Computed properties of BaCaSc4O8 (F-43m)

BaCaSc4O8 was derived from SrSc2O4 (Fd-3m) by replacing 50% of the Sr by Ba in an ordered pattern, then replacing Sr by Ca.

How was it computed?
Structure relaxed by HSE06 in the program VASP. Also run on that structure: G0W0@r2SCAN (VASP). Relaxed separately: r2SCAN (VASP).

Computing times, on virtual CPUs of a shared AMD EPYC server
Method | k-points | One run
HSE06 (VASP) | 3×3×3 | 12 min on 16 CPUs
r2SCAN (VASP) | 5×5×5 | 4.3 min on 2 CPUs
SCAN (VASP) | 5×5×5 | 12 min on 1 CPU
OFR2 (VASP) | 5×5×5 | 2.6 min on 2 CPUs
B3LYP (VASP) | 3×3×3 | 6.9 min on 16 CPUs
G0W0@r2SCAN (VASP) | 2×2×2 | 8.1 min on 8 CPUs
evGW0@r2SCAN (VASP) | 2×2×2 | 13 min on 16 CPUs
RPA@r2SCAN (VASP) | n/a | 1.9 h on 16 CPUs
G0W0+BSE (VASP) | 4×4×4 | 14 min on 16 CPUs
One run is the wall time to compute the 14-atom cell from scratch, at fixed geometry with those k-points, plus any analysis of its bands, orbitals and charges, which differs between methods. Semilocal runs correct the energies, forces and stresses of HSE06 (VASP) for a coarse k-mesh, and a single run's time leaves them out. The time of a method with +BSE in its name includes its semilocal bands and screening, but not the run whose gap it borrows. The RPA's time for a cell covers about twenty starts of its program, on the primitive cell and several k-meshes, which count as one run.

The G0W0@r2SCAN gap is rough, as its basis and k-mesh aren't fully converged. The HSE06 k-mesh is coarse, which can put its gap about 0.05 eV off.

Where are the atoms?
The crystal is cubic (F-43m). Its primitive cell in extended XYZ format, in Å:
14
Lattice="0 4.6361 4.6361 4.6361 0 4.6361 4.6361 4.6361 0" pbc="T T T"
O 8.332 8.332 8.332
O 3.327 3.327 3.327
O 3.327 5.946 5.946
O 8.332 5.576 5.576
O 5.576 5.576 8.332
O 5.946 5.946 3.327
O 5.946 3.327 5.946
O 5.576 8.332 5.576
Sc 1.152 1.152 1.152
Sc 1.152 3.484 3.484
Sc 3.484 3.484 1.152
Sc 3.484 1.152 3.484
Ba 6.954 6.954 6.954
Ca 4.636 4.636 4.636

What does the calculation predict?
Property | HSE06 | G0W0@r2SCAN | r2SCAN
Band gap (eV) | 5.10 | 5.59 | 3.88
Formation energy (eV/atom) | −3.479 | n/a | −3.600
Volume per atom (Å³) | 14.24 | n/a | 14.31
Harmonic-mean electron mass (m_e) | n/a | n/a | 0.897

In HSE06 the gap is indirect; the conduction edge is mainly Sc d. The self-consistent evGW0@r2SCAN in the program VASP gives a band gap of 5.86 eV. Excitons were added by the Bethe-Salpeter equation (G0W0+BSE, in VASP), on r2SCAN bands moved rigidly to the gap of G0W0@r2SCAN. In tests, such excitons' binding energies lay 10 to 90% above those of published calculations. The ions are held still. In a polar crystal their screening weakens the real binding, at times severalfold if it is well under 1 eV. The equation's k-mesh and limited bands can put its refractive index 5% off, or 10% near the absorption edge. Too narrow a borrowed gap puts the excitons too low by as much, and an index too high. In G0W0+BSE, the lowest direct exciton's binding energy is 0.99 eV, the lowest bright exciton's energy is 5.42 eV and the mean refractive index at 589 nm is 1.97. The binding energy counts from the smallest direct gap, and that exciton is dark or weak.

What is known of its stability?
At 0 K, the machine-learned potential SevenNet-0 finds no imaginary vibration at the zone centre. The RPA's numerical error is about 5 meV per atom in a crystal with a clear gap and 15 in one without, or at times three times that, so it doesn't resolve smaller differences. In RPA@r2SCAN (VASP), at the HSE06 geometry, this crystal's formation energy from the elements is −3.571 eV/atom.